Trigonal CSi9 from first principles

CSi9 was modelled from SnSi9 (R3m; itself made from Si by substitution) by replacing Sn by C.

How was it computed?
PBE: plane-wave DFT, gave the structure
PET-OMat-S: machine-learned potential, relaxed for itself

Computing times, on virtual CPUs of a shared Intel Xeon (Granite Rapids) server
Method | k-points | One run
PBE | 9×9×9 | 1.7 min on 1 CPU
r2SCAN+rVV10 | 9×9×9 | 67 s on 1 CPU
PET-OMat-S | n/a | under 1 s on 1 CPU
One run is the wall time to compute the 10-atom cell from scratch, at fixed geometry with those k-points, plus any analysis of its bands, orbitals and charges, which differs between methods.

The density of states is a broadened average over interpolated bands, and can be 20% or more from the value at the Fermi level itself. The formation energy's elemental references include diamond-cubic C.

What does the calculation predict?
Formation energy (eV/atom): PBE gives 0.188, PET-OMat-S gives 0.181
Volume per atom (Å³): PBE gives 18.47, PET-OMat-S gives 18.37
Bulk modulus (GPa): PET-OMat-S gives 93
Density of states at E_F (states/eV per atom): PBE gives 0.04

It has no band gap in PBE, and the states at the Fermi level are mainly Si p.

What is known of its stability?
At 0 K, PET-OMat-S finds no imaginary vibration at the zone centre. In PBE it is unstable against its elements.

Where are the atoms?
Trigonal, R3m (No. 160, hexagonal axes), with a = 3.730 Å, c = 45.989 Å
Si 3a (0, 0, 0.0516), 3a (0, 0, 0.6998), 3a (0, 0, 0.4547), 3a (0, 0, 0.1030), 3a (0, 0, 0.5059), 3a (0, 0, 0.2454), 3a (0, 0, 0.8931), 3a (0, 0, 0.6485), 3a (0, 0, 0.2967)
C 3a (0, 0, 0.8514)